Relaxed structures: Ta2N

Films of Ta2N with (110) faces were cut to different thicknesses. Each has the bulk's composition, and bare surfaces. The in-plane lattice was held at the bulk's, and all atoms relaxed.

The (110) surface of Ta2N (I41/amd), 4.6 Å film, relaxed in PBEsol (Quantum ESPRESSO):
9
Lattice="5.1064 -0.0001 0 -1.3623 4.9213 0 0 0 16.0922" pbc="T T F"
N 2.553 0 6.497
Ta 0.969 1.139 6.616
Ta 2.775 3.782 6.616
N 0 0 8.046
Ta 3.368 1.323 8.046
Ta 0.376 3.599 8.046
Ta 0.839 1.238 9.476
Ta 2.905 3.683 9.476
N -0.681 2.461 9.595

The (110) surface of Ta2N (I41/amd), 6.2 Å film, relaxed in PBEsol (Quantum ESPRESSO):
12
Lattice="5.1064 -0.0001 0 -1.3623 4.9213 0 0 0 17.6384" pbc="T T F"
N 2.553 0 6.481
Ta 0.992 1.142 6.629
Ta 2.752 3.779 6.629
N 0 0 8.048
Ta 3.411 1.33 8.026
Ta 0.333 3.591 8.026
Ta 1.014 1.13 9.612
N -0.681 2.461 9.59
Ta 2.73 3.791 9.612
Ta 3.433 1.318 11.009
Ta 0.311 3.603 11.009
N 1.872 2.461 11.157

The (110) surface of Ta2N (I41/amd), 7.7 Å film, relaxed in PBEsol (Quantum ESPRESSO):
15
Lattice="5.1064 -0.0001 0 -1.3623 4.9213 0 0 0 19.1845" pbc="T T F"
N 2.553 0 6.486
Ta 0.977 1.122 6.611
Ta 2.768 3.799 6.611
Ta 3.412 1.328 8.023
Ta 0.332 3.593 8.023
N 0 0 8.068
Ta 1.028 1.16 9.592
N -0.681 2.461 9.592
Ta 2.716 3.761 9.592
N 1.872 2.461 11.116
Ta 3.604 1.182 11.161
Ta 0.14 3.739 11.161
Ta 1.051 1.22 12.573
Ta 2.693 3.701 12.573
N 2.553 0 12.698
